Relaxed structures: InAlCl6

In a sheet of InAlCl6, one Cl atom in 24 was replaced by S or Se. All runs used one cell of 32 atoms, in which the atoms and the in-plane lattice relaxed.

A sheet of InAlCl6, relaxed in HSE06:
32
Lattice="12.5364 -0.0045 0 -6.2644 10.8591 0 0 0 15.8157" pbc="T T F"
Cl 0.864 1.938 6.537
Cl 7.132 1.936 6.537
Cl -1.89 3.713 6.537
Cl 4.378 3.71 6.537
Cl 1.024 5.21 6.537
Cl 7.292 5.208 6.537
Cl -2.268 7.368 6.537
Cl 4 7.365 6.537
Cl -5.022 9.142 6.537
Cl 1.246 9.14 6.537
Cl -2.109 10.64 6.537
Cl 4.16 10.638 6.537
In 6.266 -0.001 7.908
In 12.534 -0.003 7.908
Al -0.001 3.62 7.908
Al 6.267 3.618 7.908
In 3.134 5.429 7.908
In 9.402 5.426 7.908
Al -3.133 9.05 7.908
Al 3.135 9.048 7.908
Cl -0.867 1.939 9.278
Cl 5.401 1.936 9.278
Cl 1.888 3.711 9.278
Cl 8.157 3.709 9.278
Cl -1.024 5.211 9.278
Cl 5.244 5.209 9.278
Cl -3.999 7.368 9.278
Cl 2.269 7.366 9.278
Cl -1.244 9.141 9.278
Cl 5.024 9.138 9.278
Cl -4.157 10.641 9.278
Cl 2.112 10.638 9.278

A sheet of InAlCl6, relaxed in PBEsol:
32
Lattice="12.4319 -0.0044 0 -6.2121 10.7686 0 0 0 15.8157" pbc="T T F"
Cl 0.877 1.923 6.531
Cl 7.093 1.921 6.531
Cl -1.884 3.664 6.531
Cl 4.332 3.661 6.531
Cl 1.004 5.184 6.531
Cl 7.22 5.182 6.531
Cl -2.229 7.307 6.531
Cl 3.987 7.305 6.531
Cl -4.99 9.048 6.531
Cl 1.226 9.046 6.531
Cl -2.102 10.568 6.531
Cl 4.114 10.566 6.531
In 6.214 -0.001 7.908
In 12.43 -0.003 7.908
Al -0.001 3.59 7.908
Al 6.215 3.588 7.908
In 3.108 5.383 7.908
In 9.324 5.381 7.908
Al -3.107 8.974 7.908
Al 3.109 8.972 7.908
Cl -0.88 1.924 9.284
Cl 5.336 1.921 9.284
Cl 1.882 3.662 9.284
Cl 8.098 3.66 9.284
Cl -1.005 5.184 9.284
Cl 5.211 5.182 9.284
Cl -3.986 7.308 9.284
Cl 2.23 7.306 9.284
Cl -1.224 9.047 9.284
Cl 4.992 9.044 9.284
Cl -4.111 10.569 9.284
Cl 2.105 10.567 9.284

A sheet of InAlCl6, relaxed in r2SCAN:
32
Lattice="12.4879 -0.0045 0 -6.2401 10.8171 0 0 0 15.8157" pbc="T T F"
Cl 0.881 1.93 6.534
Cl 7.125 1.928 6.534
Cl -1.894 3.681 6.534
Cl 4.35 3.678 6.534
Cl 1.01 5.208 6.534
Cl 7.254 5.206 6.534
Cl -2.239 7.339 6.534
Cl 4.005 7.336 6.534
Cl -5.014 9.089 6.534
Cl 1.23 9.087 6.534
Cl -2.11 10.617 6.534
Cl 4.134 10.614 6.534
In 6.242 -0.001 7.908
In 12.486 -0.003 7.908
Al -0.001 3.606 7.908
Al 6.243 3.604 7.908
In 3.122 5.408 7.908
In 9.366 5.405 7.908
Al -3.121 9.015 7.908
Al 3.123 9.013 7.908
Cl -0.884 1.931 9.282
Cl 5.36 1.929 9.282
Cl 1.892 3.679 9.282
Cl 8.136 3.677 9.282
Cl -1.01 5.209 9.282
Cl 5.234 5.207 9.282
Cl -4.004 7.339 9.282
Cl 2.24 7.337 9.282
Cl -1.228 9.088 9.282
Cl 5.016 9.085 9.282
Cl -4.13 10.617 9.282
Cl 2.113 10.615 9.282

S substituting for Cl in a sheet of InAlCl6, 1 in 24, spin-polarized, relaxed in HSE06:
32
Lattice="12.5224 -0.0082 0 -6.2606 10.8737 0 0 0 15.8157" pbc="T T F"
Cl 0.867 1.958 6.471
Cl -1.928 3.696 6.547
Cl 1.028 5.219 6.508
Cl 3.991 7.349 6.515
Cl -2.302 7.399 6.518
Cl 1.244 9.136 6.546
Cl 4.14 10.639 6.541
Cl -2.095 10.667 6.547
Cl 7.146 1.933 6.562
Cl 4.373 3.682 6.556
Cl 7.27 5.208 6.555
Cl -5.028 9.204 6.555
In -0.007 0.047 7.934
Al -0.005 3.628 7.852
Al 6.266 3.607 7.928
In 3.132 5.42 7.894
In -3.139 5.471 7.913
Al 3.149 9.032 7.904
Al -3.138 9.086 7.913
In 0.015 10.858 7.919
Cl -1.008 5.292 9.222
Cl 5.422 1.922 9.303
S -0.897 1.966 9.322
Cl 1.856 3.685 9.267
Cl 8.161 3.73 9.298
Cl 5.222 5.189 9.293
Cl 2.259 7.342 9.265
Cl -4.013 7.403 9.279
Cl -1.239 9.14 9.276
Cl 5.028 9.085 9.252
Cl 2.125 10.622 9.293
Cl -4.128 10.676 9.299

S substituting for Cl in a sheet of InAlCl6, 1 in 24, spin-polarized, relaxed in PBEsol:
32
Lattice="12.4037 -0.0175 0 -6.2094 10.7783 0 0 0 15.8157" pbc="T T F"
Cl 0.881 1.944 6.443
Cl -1.935 3.644 6.531
Cl 1.009 5.191 6.494
Cl -2.276 7.337 6.507
Cl 3.976 7.276 6.516
Cl 1.219 9.024 6.547
Cl -2.09 10.59 6.543
Cl 4.082 10.555 6.535
Cl 7.1 1.908 6.561
Cl 4.314 3.615 6.562
Cl 7.178 5.171 6.557
Cl -5.003 9.115 6.555
Al -0.012 3.593 7.832
In -0.004 0.067 7.941
Al 6.204 3.562 7.935
In -3.115 5.427 7.915
In 3.098 5.364 7.899
Al 3.12 8.947 7.909
Al -3.12 9.008 7.914
In 0.012 10.751 7.923
Cl -0.983 5.273 9.21
Cl 5.353 1.892 9.317
S -0.921 1.974 9.296
Cl 1.831 3.615 9.272
Cl 8.096 3.669 9.309
Cl 5.176 5.145 9.31
Cl -4.008 7.34 9.286
Cl 2.215 7.269 9.277
Cl -1.225 9.031 9.282
Cl 4.991 8.985 9.261
Cl 2.116 10.538 9.303
Cl -4.078 10.605 9.308

S substituting for Cl in a sheet of InAlCl6, 1 in 24, spin-polarized, relaxed in r2SCAN:
32
Lattice="12.4699 -0.0107 0 -6.2365 10.8321 0 0 0 15.8157" pbc="T T F"
Cl 0.886 1.949 6.463
Cl -1.933 3.665 6.542
Cl 1.015 5.215 6.503
Cl 3.995 7.316 6.513
Cl -2.275 7.37 6.512
Cl 1.226 9.079 6.545
Cl -2.097 10.645 6.544
Cl 4.11 10.612 6.535
Cl 7.138 1.922 6.561
Cl 4.342 3.645 6.557
Cl 7.227 5.203 6.554
Cl -5.021 9.154 6.55
In -0.007 0.052 7.933
Al -0.006 3.613 7.851
Al 6.24 3.59 7.931
In 3.117 5.396 7.898
In -3.126 5.452 7.914
Al 3.136 8.995 7.905
Al -3.129 9.052 7.911
In 0.014 10.813 7.921
Cl -0.993 5.296 9.222
Cl 5.381 1.911 9.31
S -0.924 1.965 9.313
Cl 1.855 3.649 9.274
Cl 8.14 3.696 9.304
Cl 5.209 5.184 9.3
Cl 2.229 7.311 9.272
Cl -4.021 7.375 9.281
Cl 5.019 9.032 9.254
Cl -1.227 9.086 9.279
Cl 2.127 10.597 9.298
Cl -4.103 10.655 9.301

Se substituting for Cl in a sheet of InAlCl6, 1 in 24, spin-polarized, relaxed in HSE06:
32
Lattice="12.5244 0.0014 0 -6.2532 10.9132 0 0 0 15.8157" pbc="T T F"
Cl 0.842 1.966 6.516
Cl -1.926 3.74 6.538
Cl 1.041 5.228 6.487
Cl 7.271 5.231 6.543
Cl -2.306 7.448 6.502
Cl 3.989 7.364 6.49
Cl 1.25 9.178 6.533
Cl 4.157 10.655 6.541
Cl 7.165 1.946 6.564
Cl 4.383 3.687 6.553
Cl -5.02 9.264 6.565
Cl -2.083 10.721 6.55
Al 6.278 3.623 7.921
Al -0.008 3.67 7.855
In 3.142 5.439 7.878
In -3.14 5.515 7.892
Al 3.157 9.049 7.888
Al -3.124 9.132 7.912
In 0.034 10.904 7.912
In 12.503 0.03 7.978
Cl -1 5.36 9.198
Cl 2.251 7.362 9.239
Cl 5.031 9.061 9.24
Cl 5.448 1.934 9.302
Cl 1.859 3.728 9.268
Cl 8.178 3.769 9.287
Cl 5.23 5.206 9.282
Cl -4.003 7.437 9.27
Cl -1.217 9.176 9.264
Cl 2.143 10.645 9.287
Cl -4.104 10.704 9.315
Se -0.969 1.964 9.48

Se substituting for Cl in a sheet of InAlCl6, 1 in 24, spin-polarized, relaxed in PBEsol:
32
Lattice="12.3997 -0.0085 0 -6.1996 10.8187 0 0 0 15.8157" pbc="T T F"
Cl 0.851 1.95 6.49
Cl -1.931 3.698 6.513
Cl 1.022 5.199 6.477
Cl 7.173 5.194 6.546
Cl 3.97 7.285 6.492
Cl -2.275 7.391 6.491
Cl 1.223 9.064 6.536
Cl -2.076 10.648 6.548
Cl 4.098 10.565 6.528
Cl 7.119 1.922 6.563
Cl 4.321 3.617 6.564
Cl -4.99 9.177 6.562
Al -0.021 3.634 7.837
Al 6.214 3.577 7.93
In 3.105 5.38 7.889
In -3.113 5.474 7.89
Al 3.129 8.96 7.891
Al -3.105 9.057 7.912
In 0.033 10.799 7.917
In -0.02 0.047 7.982
Cl -0.977 5.341 9.188
Cl 4.996 8.957 9.246
Cl 5.382 1.904 9.32
Cl 1.827 3.657 9.275
Cl 8.115 3.709 9.296
Cl 5.183 5.16 9.303
Cl 2.206 7.289 9.254
Cl -3.995 7.378 9.275
Cl -1.203 9.072 9.272
Cl -4.057 10.637 9.323
Cl 2.14 10.565 9.294
Se -1.013 1.971 9.447

Se substituting for Cl in a sheet of InAlCl6, 1 in 24, spin-polarized, relaxed in r2SCAN:
32
Lattice="12.4717 -0.0019 0 -6.2297 10.8715 0 0 0 15.8157" pbc="T T F"
Cl 0.858 1.957 6.508
Cl -1.931 3.711 6.531
Cl 1.027 5.224 6.483
Cl 7.227 5.225 6.542
Cl 3.992 7.33 6.488
Cl -2.279 7.42 6.495
Cl 1.232 9.12 6.532
Cl 4.126 10.628 6.534
Cl -2.084 10.699 6.546
Cl 7.158 1.935 6.564
Cl 4.352 3.649 6.556
Cl -5.013 9.215 6.558
Al 6.251 3.605 7.925
Al -0.012 3.655 7.853
In 3.127 5.414 7.882
In -3.127 5.496 7.892
Al 3.145 9.01 7.889
Al -3.116 9.098 7.909
In 0.033 10.859 7.914
In 12.45 0.033 7.977
Cl -0.985 5.363 9.197
Cl 2.222 7.33 9.246
Cl 5.023 9.007 9.24
Cl 5.407 1.922 9.311
Cl 1.856 3.691 9.274
Cl 8.157 3.736 9.294
Cl 5.216 5.199 9.291
Cl -4.012 7.41 9.271
Cl -1.207 9.122 9.267
Cl 2.145 10.619 9.292
Cl -4.08 10.684 9.316
Se -0.995 1.963 9.474
